Relaxed structures: Hf4AgIn3

In Hf4AgIn3, every Ag atom was replaced by Zn or Au. Each began in the structure of Hf4AgIn3, and the atoms and the lattice relaxed within its symmetry.

Hf4AgIn3 (I4/mmm), relaxed in BEEF-vdW (VASP):
{"group": "I4/mmm", "cell": {"a": 4.386, "c": 17.764}, "sites": [["Ag", "2a", 0, 0, 0], ["Hf", "8g", 0, 0.5, 0.1236], ["In", "2b", 0, 0, 0.5], ["In", "4e", 0, 0, 0.2502]]}

Hf4ZnIn3 (I4/mmm), relaxed in PBEsol (GPAW):
{"group": "I4/mmm", "cell": {"a": 4.3, "c": 17.235}, "sites": [["Hf", "8g", 0, 0.5, 0.1199], ["In", "2b", 0, 0, 0.5], ["In", "4e", 0, 0, 0.2502], ["Zn", "2a", 0, 0, 0]]}

Hf4ZnIn3 (I4/mmm), relaxed in BEEF-vdW (VASP):
{"group": "I4/mmm", "cell": {"a": 4.367, "c": 17.621}, "sites": [["Hf", "8g", 0, 0.5, 0.1199], ["In", "2b", 0, 0, 0.5], ["In", "4e", 0, 0, 0.2503], ["Zn", "2a", 0, 0, 0]]}

Hf4AuIn3 (I4/mmm), relaxed in PBEsol (GPAW):
{"group": "I4/mmm", "cell": {"a": 4.314, "c": 17.301}, "sites": [["Au", "2a", 0, 0, 0], ["Hf", "8g", 0, 0.5, 0.1223], ["In", "2b", 0, 0, 0.5], ["In", "4e", 0, 0, 0.2496]]}

Hf4AuIn3 (I4/mmm), relaxed in BEEF-vdW (VASP):
{"group": "I4/mmm", "cell": {"a": 4.386, "c": 17.652}, "sites": [["Au", "2a", 0, 0, 0], ["Hf", "8g", 0, 0.5, 0.1223], ["In", "2b", 0, 0, 0.5], ["In", "4e", 0, 0, 0.2497]]}
